Relaxed structures: CrS2

In CrS2, a fraction x of the S atoms was replaced by Se. Every composition used one cell of 12 atoms with 8 of these sites, and the atoms and the lattice relaxed.

Cr4SeS7 (Cm), relaxed in r2SCAN+rVV10:
{"group": "Cm", "cell": {"a": 25.424, "b": 3.055, "c": 5.29, "beta": 101.99}, "sites": [["Cr", "2a", 0.1276, 0, 0.1242], ["Cr", "2a", 0.1276, 0.5, 0.6316], ["Cr", "2a", 0.3736, 0.5, 0.8732], ["Cr", "2a", 0.3737, 0, 0.3735], ["S", "2a", 0.0693, 0.5, 0.9032], ["S", "2a", 0.1847, 0, 0.5182], ["S", "2a", 0.1863, 0.5, 0.02], ["S", "2a", 0.3153, 0, 0.9818], ["S", "2a", 0.3153, 0.5, 0.4817], ["S", "2a", 0.4319, 0, 0.0977], ["S", "2a", 0.4321, 0.5, 0.5988], ["Se", "2a", 0.0627, 0, 0.396]]}

Cr4Se5S3 (Cm), relaxed in r2SCAN+rVV10:
{"group": "Cm", "cell": {"a": 26.066, "b": 3.136, "c": 5.424, "beta": 100.89}, "sites": [["Cr", "2a", 0.1274, 0.5, 0.6145], ["Cr", "2a", 0.1274, 0, 0.1233], ["Cr", "2a", 0.3737, 0, 0.3822], ["Cr", "2a", 0.3739, 0.5, 0.8821], ["S", "2a", 0.1823, 0, 0.5027], ["S", "2a", 0.3194, 0, 0.9988], ["S", "2a", 0.4283, 0.5, 0.598], ["Se", "2a", 0.0648, 0, 0.3961], ["Se", "2a", 0.0665, 0.5, 0.8965], ["Se", "2a", 0.1889, 0.5, 0.0072], ["Se", "2a", 0.311, 0.5, 0.4926], ["Se", "2a", 0.4364, 0, 0.106]]}

Cr2Se3S (Cm), spin-polarized, relaxed in r2SCAN+rVV10 (doubtful):
{"group": "Cm", "cell": {"a": 24.793, "b": 3.366, "c": 5.817, "beta": 103.28}, "sites": [["Cr", "2a", 0.1261, 0.5, 0.6115], ["Cr", "2a", 0.1268, 0, 0.1458], ["Cr", "2a", 0.3769, 0.5, 0.891], ["Cr", "2a", 0.3769, 0, 0.3579], ["S", "2a", 0.1848, 0.5, 0.3504], ["S", "2a", 0.4352, 0.5, 0.2695], ["Se", "2a", 0.0587, 0.5, 0.226], ["Se", "2a", 0.0643, 0, 0.7386], ["Se", "2a", 0.1879, 0, 0.8581], ["Se", "2a", 0.3094, 0.5, 0.1443], ["Se", "2a", 0.3146, 0, 0.6427], ["Se", "2a", 0.4385, 0, 0.7642]]}

CrSe2 (Cmcm), relaxed in rVV10:
{"group": "Cmcm", "cell": {"a": 3.256, "b": 5.641, "c": 12.931}, "sites": [["Cr", "4c", 0, 0.0002, 0.25], ["Se", "8f", 0, 0.3335, 0.1277]]}

CrSe2 (started in Cmcm), relaxed in r2SCAN+rVV10:
{"group": "P6_3/mmc", "cell": {"a": 3.199, "c": 12.976}, "sites": [["Cr", "2b", 0, 0, 0.25], ["Se", "4f", "1/3", "2/3", 0.1304]]}
